Orthorhombic CrAu2 from first principles

CrAu2 was built from CrRh2 (P63/mmc) by replacing Rh by Au.

The geometry is from r2SCAN (our DFT code, 500 eV cutoff) under symmetry constraints. Single-point runs followed with PBEsol+SOC (VASP). Values from the hybrid HSE06 (our DFT code) and PBEsol (our DFT code) follow a separate relaxation.

Computing times, on virtual CPUs of a shared AMD EPYC server
Method | k-points | One run
r2SCAN (our DFT code) | 10×10×9 | 2.1 min on 2 CPUs
r2SCAN (VASP) | 10×10×9 | not given
PBEsol (our DFT code) | 10×10×9 | 2 min on 1 CPU
PBEsol+SOC (VASP) | 10×10×9 | not given
r2SCAN (our DFT code, second run) | 10×10×9 | 1.8 min on 2 CPUs
MS-B86bl (VASP) | 10×10×9 | not given
HSE06 (our DFT code) | 8×8×7 | 3.4 min on 12 CPUs
RPA@PBEsol (VASP) | n/a | not given
PBEsol+DMFT (w2dynamics) | 14×14×14 | not given
One run is the wall time to compute the 6-atom cell from scratch, at fixed geometry with those k-points, plus any analysis of its bands, orbitals and charges, which differs between methods. The RPA's time for a cell covers about twenty starts of its program, on the primitive cell and several k-meshes, which count as one run. DMFT's k-points and times are for primitive cells, which can have fewer atoms, and one run covers its bands and all the iterations of its loop.

The relaxed crystal lies within 0.1 Å of the higher symmetry I4/mmm. In a test of crystals so near a higher symmetry, about one in twenty had stopped over 1 meV per atom short of its minimum. r2SCAN tends to overstate a metal's moments. HSE06 tends to make a metal's bands too wide and its moments too large, so a GGA is often nearer to measurement. The density of states is a broadened average over interpolated bands, and can be 20% or more from the value at the Fermi level itself. Bulk CrAu2 was computed with one antiparallel order, which can lower its symmetry. At its relaxed geometry under PBEsol, the parallel order ends about 480 meV per magnetic atom higher, and no other order was tried.

The crystal is orthorhombic (Fmmm). Its 6-atom cell in JSON:
{"lattice_angstrom": [[5.9648, -1.7657, 1.0194], [-5.9648, -1.7657, 1.0194], [0.0, -2.0629, -3.5731]], "species": ["Cr", "Cr", "Au", "Au", "Au", "Au"], "fractional": [[0.75, 0.25, 0.25], [0.25, 0.75, 0.75], [0.9092, 0.0908, 0.75], [0.5908, 0.4092, 0.75], [0.4092, 0.5908, 0.25], [0.0908, 0.9092, 0.25]]}

Method | Formation energy (eV/atom) | Volume per atom (Å³) | Bulk modulus (GPa) | Density of states within 0.4 eV of E_F (states/eV per atom)
r2SCAN | −0.107 | 16.73 | n/a | 0.40
HSE06 | −0.155 | 16.94 | n/a | 0.25
PBEsol | 0.078 | 15.91 | 152 | 0.55
PBEsol+SOC | n/a | n/a | n/a | 0.56

It has no band gap in r2SCAN. It has none in HSE06 either. The machine-learned potential PET-OMat-S has no result, as it relaxes the parent to another structure. Dynamical mean-field theory (PBEsol+DMFT in w2dynamics; U = 4.5 eV and J = 0.7 eV on Cr d) describes the paramagnet at 600 K. Such results depend on U and J. The paramagnet is a bad metal, in which d electrons of Cr scatter too strongly to form quasiparticles, so it has no mass enhancement. It has unscreened d moments of up to 4.4 μB.

At 0 K, r2SCAN finds no imaginary vibration at the zone centre. The RPA's numerical error is about 5 meV per atom in a crystal with a clear gap and 15 in one without (40 in a magnetic metal), or at times three times that, so it doesn't resolve smaller differences. Its formation energies count from magnetic elements whose own energies can be 0.1 to 0.2 eV per atom off. In RPA@PBEsol (VASP), at the r2SCAN geometry and so with some strain energy, this crystal's formation energy from the elements is 0.009 eV/atom.